Relaxed structures: Ba3NSb

In Ba3NSb, a fraction x of the Sb atoms was replaced by Bi. Every composition used one cell of 10 atoms with 2 of these sites, and the atoms and the lattice relaxed.

Ba3NBi (P63/mmc), relaxed in PBE:
{"group": "P6_3/mmc", "cell": {"a": 7.726, "c": 6.745}, "sites": [["Ba", "6h", 0.157, 0.3141, 0.25], ["Bi", "2d", "1/3", "2/3", 0.75], ["N", "2a", 0, 0, 0]]}
